Tetragonal LaGd2SnO from first principles

This crystal was derived from La3SnO (Pm-3m) by replacing 66.7% of the La by Gd in an ordered pattern.

Method
Our DFT code relaxed the cell in PBEsol, with our DFT code's soft PAW datasets, plane waves to 420 eV, Gaussian smearing of 0.1 eV. A copy was also relaxed with the hybrid HSE06 (our DFT code) and LDA+U (VASP; U = 6 eV on Gd f).

Computing times, on virtual CPUs of a shared AMD EPYC server
Method | k-points | One run
PBEsol (our DFT code) | 7×7×7 | 65 s on 1 CPU
LDA+U (VASP) | 7×7×7 | not given
r2SCAN (our DFT code) | 7×7×7 | 37 s on 1 CPU
HSE06 (our DFT code) | 6×6×6 | 90 s on 6 CPUs
One run is the wall time to compute the 5-atom cell from scratch, at fixed geometry with those k-points, plus any analysis of its bands, orbitals and charges, which differs between methods.

PBEsol: Without U the 4f levels lie too near the Fermi level. HSE06: An open 4f shell can settle in one of several states, which need not be the lowest. LDA+U: An open 4f shell can settle in one of several states. HSE06 tends to make a metal's bands too wide and its moments too large, so a GGA is often nearer to measurement. Bulk LaGd2SnO was computed with parallel spins. At its relaxed geometry under PBEsol, the lower of two antiparallel starts ends about 40 meV per magnetic atom lower, so the moment, gap and stability given are not the ground state's.

Structure
The crystal is tetragonal (P4/mmm). Its primitive cell in extended XYZ format, in Å:
5
Lattice="4.7891 0 0 0 4.7891 0 0 0 4.9797" pbc="T T T"
O 2.395 2.395 2.49
Sn 0 0 0
Gd 0 2.395 2.49
Gd 2.395 0 2.49
La 2.395 2.395 0

Stability
At 0 K, PBEsol finds no imaginary vibration at the zone centre, though the machine-learned potential SevenNet-0 finds a vibration that is very soft or unstable.

Properties
Property | PBEsol | HSE06 | LDA+U
Formation energy (eV/atom) | −1.578 | −1.499 | n/a
Spin moment per atom (μB) | 2.86 | 3.26 | 2.99
Volume per atom (Å³) | 22.84 | 24.05 | 22.35
Bulk modulus (GPa) | 81 | 70 | n/a

It has no band gap in PBEsol, and the states at the Fermi level are mainly Gd d and Gd f. It has none in HSE06 either.